Relaxed structures: SbInO3

In SbInO3, every Sb atom was replaced by P or Sc. Each began in the structure of SbInO3, and the atoms and the lattice relaxed within its symmetry.

SbInO3 (Pna21), relaxed in PBEsol (our DFT code):
{"group": "Pna2_1", "cell": {"a": 5.893, "b": 5.388, "c": 8.638}, "sites": [["In", "4a", 0.0117, 0.5049, 0.732], ["O", "4a", 0.0466, 0.6327, 0.9658], ["O", "4a", 0.1708, 0.1509, 0.7158], ["O", "4a", 0.1876, 0.1841, 0.141], ["Sb", "4a", 0.0735, 0.0046, 0.5099]]}

SbInO3 (Pna21), relaxed in r2SCAN+D3(BJ)-ATM (our DFT code):
{"group": "Pna2_1", "cell": {"a": 5.939, "b": 5.377, "c": 8.574}, "sites": [["In", "4a", 0.0139, 0.5045, 0.7302], ["O", "4a", 0.0393, 0.6361, 0.9655], ["O", "4a", 0.1767, 0.151, 0.7136], ["O", "4a", 0.1791, 0.1741, 0.1447], ["Sb", "4a", 0.0683, 0.0068, 0.5105]]}

SbInO3 (Pna21), relaxed in mBEEF (VASP):
{"group": "Pna2_1", "cell": {"a": 5.977, "b": 5.441, "c": 8.606}, "sites": [["In", "4a", 0.0155, 0.5068, 0.7283], ["O", "4a", 0.04, 0.6378, 0.965], ["O", "4a", 0.1762, 0.1731, 0.1443], ["O", "4a", 0.1776, 0.1538, 0.714], ["Sb", "4a", 0.0687, 0.0119, 0.5129]]}

PInO3 (Cmc21), relaxed in PBEsol (our DFT code):
{"group": "Cmc2_1", "cell": {"a": 5.347, "b": 7.404, "c": 6.794}, "sites": [["In", "4a", 0, 0.4404, 0.2224], ["O", "4a", 0, 0.2765, 0.7777], ["O", "8b", 0.2377, 0.0545, 0.9786], ["P", "4a", 0, 0.1783, 0.9782]]}

PInO3 (Cmc21), relaxed in r2SCAN+D3(BJ)-ATM (our DFT code):
{"group": "Cmc2_1", "cell": {"a": 5.339, "b": 7.367, "c": 6.745}, "sites": [["In", "4a", 0, 0.4412, 0.2218], ["O", "4a", 0, 0.2738, 0.7778], ["O", "8b", 0.2368, 0.0516, 0.9786], ["P", "4a", 0, 0.1756, 0.9787]]}

ScInO3 (Pna21), relaxed in r2SCAN (our DFT code):
{"group": "Pna2_1", "cell": {"a": 5.541, "b": 5.417, "c": 7.873}, "sites": [["In", "4a", 0.0333, 0.4957, 0.2311], ["O", "4a", 0.0899, 0.1314, 0.7657], ["O", "4a", 0.1172, 0.6511, 0.9621], ["O", "4a", 0.2451, 0.7047, 0.6043], ["Sc", "4a", 0.0257, 0.9982, 0.5014]]}

ScInO3 (Pna21), relaxed in PBEsol (our DFT code):
{"group": "Pna2_1", "cell": {"a": 5.525, "b": 5.406, "c": 7.857}, "sites": [["In", "4a", 0.0333, 0.4955, 0.2321], ["O", "4a", 0.0877, 0.1296, 0.7656], ["O", "4a", 0.1192, 0.6523, 0.9624], ["O", "4a", 0.2444, 0.7053, 0.6031], ["Sc", "4a", 0.0254, 0.9984, 0.5016]]}

ScInO3 (Pna21), relaxed in r2SCAN+D3(BJ)-ATM (our DFT code):
{"group": "Pna2_1", "cell": {"a": 5.53, "b": 5.406, "c": 7.855}, "sites": [["In", "4a", 0.0336, 0.4956, 0.2313], ["O", "4a", 0.0898, 0.1313, 0.7656], ["O", "4a", 0.1174, 0.6512, 0.9621], ["O", "4a", 0.2449, 0.7046, 0.6042], ["Sc", "4a", 0.0257, 0.9982, 0.5014]]}

ScInO3 (Pna21), relaxed in mBEEF (VASP):
{"group": "Pna2_1", "cell": {"a": 5.58, "b": 5.463, "c": 7.891}, "sites": [["In", "4a", 0.0323, 0.4959, 0.2299], ["O", "4a", 0.0916, 0.1328, 0.7648], ["O", "4a", 0.1145, 0.6496, 0.9616], ["O", "4a", 0.246, 0.7055, 0.6054], ["Sc", "4a", 0.0283, 0.9983, 0.5029]]}
